AuPdSn (P4/nmm)

AuPdSn was built from AuInSn (P4/nmm) by replacing In by Pd.

We optimised the atoms and lattice with plane-wave r2SCAN, keeping the symmetry. For comparison we relaxed it with the hybrid HSE06.

Computing times, on virtual CPUs of a shared AMD EPYC server
Method | k-points | One run
r2SCAN | 9×9×5 | 44 s on 1 CPU
r2SCAN+SOC | 9×9×5 | 89 s on 1 CPU
HSE06 | 7×7×4 | 51 s on 4 CPUs
PBEsol+DMFT (w2dynamics) | 8×8×6 | not given
One run is the wall time to compute the 6-atom cell from scratch, at fixed geometry with those k-points, plus any analysis of its bands, orbitals and charges, which differs between methods. DMFT's k-points and times are for primitive cells, which can have fewer atoms, and one run covers its bands and all the iterations of its loop.

The plasma energy is the unscreened one, from the bands' slopes on the Fermi surface, which was sampled on a fine grid of its own, and not on the k-mesh. It is not the plasmon's energy, which is shifted by transitions between bands. Among metals that have been measured, Drude fits to optical data mostly come within 10% of such values for simple and noble metals. They are up to about 40% lower for transition metals and their compounds, and lower still for strongly correlated ones. The mean over directions is a root mean square. Spin-orbit coupling can matter with Au: in tests on metals with 5d elements, it lowered the plasma energy by 5% typically and 17% at most. The resistivity is only the part that phonons cause in a perfect, ordered crystal, by the Boltzmann equation with harmonic phonons and no thermal expansion. In tests, half of 74 compounds measured 1.1 to 2 times r2SCAN's value, or 1.2 to 2.1 times PBEsol's, in part from their defects. A quarter measured more, carbides often several times as much, and a few about a third less than was computed. Spin-orbit coupling is left out, and can matter with Au: in tests with Ta, W, Re, Ir and Pt, leaving it out put the resistivity 4 to 36% low. The mean over directions is the inverse of the mean conductivity, and is near a polycrystal's value. HSE06 tends to make a metal's bands too wide and its moments too large, so a GGA is often nearer to measurement.

The crystal is tetragonal (P4/nmm). Its primitive cell in JSON:
{"lattice_angstrom": [[4.1386, 0.0, 0.0], [0.0, 4.1386, 0.0], [0.0, 0.0, 6.627]], "species": ["Pd", "Pd", "Sn", "Sn", "Au", "Au"], "fractional": [[0.0, 0.0, 0.0], [0.5, 0.5, 0.0], [0.5, 0.0, 0.7146], [0.0, 0.5, 0.2854], [0.5, 0.0, 0.3051], [0.0, 0.5, 0.6949]]}

Property | r2SCAN | HSE06
Formation energy (eV/atom) | −0.304 | −0.389
Volume per atom (Å³) | 18.92 | 18.91
Resistivity from phonons at 300 K (mean over directions), in μΩ cm | 13.4 | n/a
Drude plasma energy (mean over directions), in eV | 6.64 | n/a

It has no band gap in r2SCAN. It has none in HSE06 either. Dynamical mean-field theory (PBEsol+DMFT in w2dynamics; U = 5.1 eV and J = 0.7 eV on Pd d) describes the paramagnet at 600 K. Such results depend on U and J. The paramagnet is a Fermi liquid. It has a mass enhancement of 1.0 and no large unscreened d moment.

At 0 K, r2SCAN finds no imaginary vibration in a supercell of 108 atoms, though the machine-learned potential PET-OMAD-S finds almost no stiffness against one strain.